Relaxed structures: Nb6CP2

One point defect at a time was put into Nb6CP2: Nb vacancy (14-fold site); Nb vacancy (3-fold site); Nb vacancy (15-fold site). The perfect cell has 27 atoms. Its lattice was held, and the atoms relaxed.

Nb6CP2 (C2/m), relaxed in PBEsol:
{"group": "C2/m", "cell": {"a": 10.314, "b": 3.324, "c": 7.792, "beta": 91.3}, "sites": [["C", "2a", 0, 0, 0], ["Nb", "4i", 0.0489, 0, 0.729], ["Nb", "4i", 0.1341, 0.5, 0.0503], ["Nb", "4i", 0.1465, 0.5, 0.4352], ["P", "4i", 0.2399, 0.5, 0.7506]]}

A neutral Nb vacancy (14-fold site) in Nb6CP2 (C2/m), 27-atom cell, relaxed in r2SCAN:
26
Lattice="5.2184 -5.0231 -0.0067 -5.2184 -5.0231 0.0067 0.1683 0 -7.8237" pbc="T T T"
C 5.365 -5.023 -7.78
Nb 1.541 -8.423 -7.43
Nb 1.568 -5.023 -7.437
Nb 1.541 -1.623 -7.43
P 2.828 -6.724 -5.893
P -2.331 -5.023 -5.868
P 2.828 -3.322 -5.893
Nb -0.351 -6.708 -5.695
Nb 4.77 -5.023 -5.678
Nb -0.351 -3.338 -5.695
Nb 1.614 -8.405 -4.416
Nb 1.641 -5.023 -4.424
Nb 1.614 -1.641 -4.416
Nb -1.457 -8.334 -3.399
Nb -1.427 -5.023 -3.397
Nb -1.457 -1.712 -3.399
Nb 0.599 -6.708 -2.104
Nb 0.599 -3.338 -2.104
P -2.736 -6.638 -1.966
P 2.591 -5.023 -1.975
P -2.736 -3.408 -1.966
Nb -1.399 -8.387 -0.413
Nb -1.386 -5.023 -0.398
Nb -1.399 -1.659 -0.413
C -0.001 -6.718 -0.008
C -0.001 -3.328 -0.008

A neutral Nb vacancy (14-fold site) in Nb6CP2 (C2/m), 27-atom cell, relaxed in PBEsol:
26
Lattice="5.1567 -4.9861 -0.0068 -5.1567 -4.9861 0.0068 0.1665 0 -7.7903" pbc="T T T"
C 5.301 -4.986 -7.77
Nb 1.526 -8.358 -7.396
Nb 1.559 -4.986 -7.402
Nb 1.526 -1.614 -7.396
P 2.78 -6.678 -5.856
P 2.78 -3.294 -5.856
P -2.323 -4.986 -5.837
Nb -0.353 -6.658 -5.68
Nb 4.699 -4.986 -5.674
Nb -0.353 -3.314 -5.68
Nb 1.584 -8.344 -4.388
Nb 1.617 -4.986 -4.394
Nb 1.584 -1.628 -4.388
Nb -1.423 -8.272 -3.389
Nb -1.393 -4.986 -3.39
Nb -1.423 -1.7 -3.389
Nb 0.602 -6.654 -2.086
Nb 0.602 -3.318 -2.086
P -2.696 -6.579 -1.961
P 2.574 -4.986 -1.971
P -2.696 -3.393 -1.961
Nb -1.389 -8.316 -0.411
Nb -1.368 -4.986 -0.394
Nb -1.389 -1.656 -0.411
C 0.002 -6.666 -0.006
C 0.002 -3.307 -0.006

A neutral Nb vacancy (3-fold site) in Nb6CP2 (C2/m), 27-atom cell, relaxed in r2SCAN:
26
Lattice="5.2184 -5.0231 -0.0067 -5.2184 -5.0231 0.0067 0.1683 0 -7.8237" pbc="T T T"
C 0.154 -6.696 -7.793
C 0.154 -3.35 -7.793
Nb 1.565 -8.357 -7.439
Nb 1.555 -5.023 -7.434
Nb 1.565 -1.689 -7.439
P 2.843 -6.698 -5.864
P 2.843 -3.348 -5.864
P -2.372 -5.023 -5.828
Nb -0.422 -6.681 -5.696
Nb 4.847 -5.023 -5.72
Nb -0.422 -3.365 -5.696
Nb 1.624 -8.369 -4.419
Nb 1.613 -5.023 -4.437
Nb 1.624 -1.677 -4.419
Nb -1.46 -8.399 -3.409
Nb -1.46 -1.647 -3.409
Nb 0.533 -6.702 -2.108
Nb -4.57 -5.023 -2.093
Nb 0.533 -3.344 -2.108
P -2.587 -6.642 -2.019
P 2.502 -5.023 -1.956
P -2.587 -3.404 -2.019
Nb -1.415 -8.371 -0.394
Nb -1.436 -5.023 -0.371
Nb -1.415 -1.675 -0.394
C -5.216 -5.023 0

A neutral Nb vacancy (3-fold site) in Nb6CP2 (C2/m), 27-atom cell, relaxed in PBEsol:
26
Lattice="5.1567 -4.9861 -0.0068 -5.1567 -4.9861 0.0068 0.1665 0 -7.7903" pbc="T T T"
C 0.152 -6.646 -7.766
C 0.152 -3.326 -7.766
Nb 1.547 -8.304 -7.407
Nb 1.54 -4.986 -7.4
Nb 1.547 -1.669 -7.407
P 2.776 -6.655 -5.83
P -2.359 -4.986 -5.797
P 2.776 -3.317 -5.83
Nb -0.426 -6.634 -5.688
Nb 4.752 -4.986 -5.715
Nb -0.426 -3.338 -5.688
Nb 1.587 -8.316 -4.385
Nb 1.575 -4.986 -4.4
Nb 1.587 -1.656 -4.385
Nb -1.427 -8.335 -3.407
Nb -1.427 -1.637 -3.407
Nb 0.576 -6.665 -2.076
Nb -4.516 -4.986 -2.07
Nb 0.576 -3.307 -2.076
P -2.526 -6.573 -2.032
P 2.506 -4.986 -1.955
P -2.526 -3.399 -2.032
Nb -1.408 -8.302 -0.393
Nb -1.423 -4.986 -0.368
Nb -1.408 -1.67 -0.393
C 5.149 -4.986 -0.011

A neutral Nb vacancy (15-fold site) in Nb6CP2 (C2/m), 27-atom cell, relaxed in r2SCAN:
26
Lattice="5.2184 -5.0231 -0.0067 -5.2184 -5.0231 0.0067 0.1683 0 -7.8237" pbc="T T T"
C 0.191 -6.815 -7.792
C 0.191 -3.231 -7.792
Nb 1.383 -5.023 -7.477
Nb 1.64 -8.422 -7.442
Nb 1.64 -1.624 -7.442
P 2.834 -6.67 -5.911
P -2.375 -5.023 -5.851
P 2.834 -3.376 -5.911
Nb -0.43 -6.708 -5.746
Nb 4.87 -5.023 -5.685
Nb -0.43 -3.339 -5.746
Nb 1.624 -8.345 -4.408
Nb 1.608 -5.023 -4.44
Nb 1.624 -1.701 -4.408
Nb -1.489 -8.394 -3.399
Nb -1.465 -5.023 -3.425
Nb -1.489 -1.652 -3.399
Nb 0.483 -6.718 -2.096
Nb -4.588 -5.023 -2.141
Nb 0.483 -3.328 -2.096
P -2.577 -6.654 -1.894
P 2.438 -5.023 -1.943
P -2.577 -3.392 -1.894
Nb -1.369 -8.438 -0.398
Nb -1.369 -1.609 -0.398
C -5.157 -5.023 -0.001

A neutral Nb vacancy (15-fold site) in Nb6CP2 (C2/m), 27-atom cell, relaxed in PBEsol:
26
Lattice="5.1567 -4.9861 -0.0068 -5.1567 -4.9861 0.0068 0.1665 0 -7.7903" pbc="T T T"
C 0.173 -6.75 -7.768
C 0.173 -3.222 -7.768
Nb 1.623 -8.353 -7.413
Nb 1.377 -4.986 -7.443
Nb 1.623 -1.619 -7.413
P 2.78 -6.62 -5.88
P 2.78 -3.352 -5.88
P -2.364 -4.986 -5.819
Nb -0.431 -6.663 -5.729
Nb 4.805 -4.986 -5.671
Nb -0.431 -3.31 -5.729
Nb 1.599 -8.284 -4.378
Nb 1.576 -4.986 -4.412
Nb 1.599 -1.688 -4.378
Nb -1.462 -8.332 -3.393
Nb -1.43 -4.986 -3.422
Nb -1.462 -1.64 -3.393
Nb 0.492 -6.676 -2.077
Nb -4.53 -4.986 -2.124
Nb 0.492 -3.296 -2.077
P -2.523 -6.597 -1.883
P 2.424 -4.986 -1.943
P -2.523 -3.375 -1.883
Nb -1.361 -8.379 -0.395
Nb -1.361 -1.593 -0.395
C -5.095 -4.986 0.002
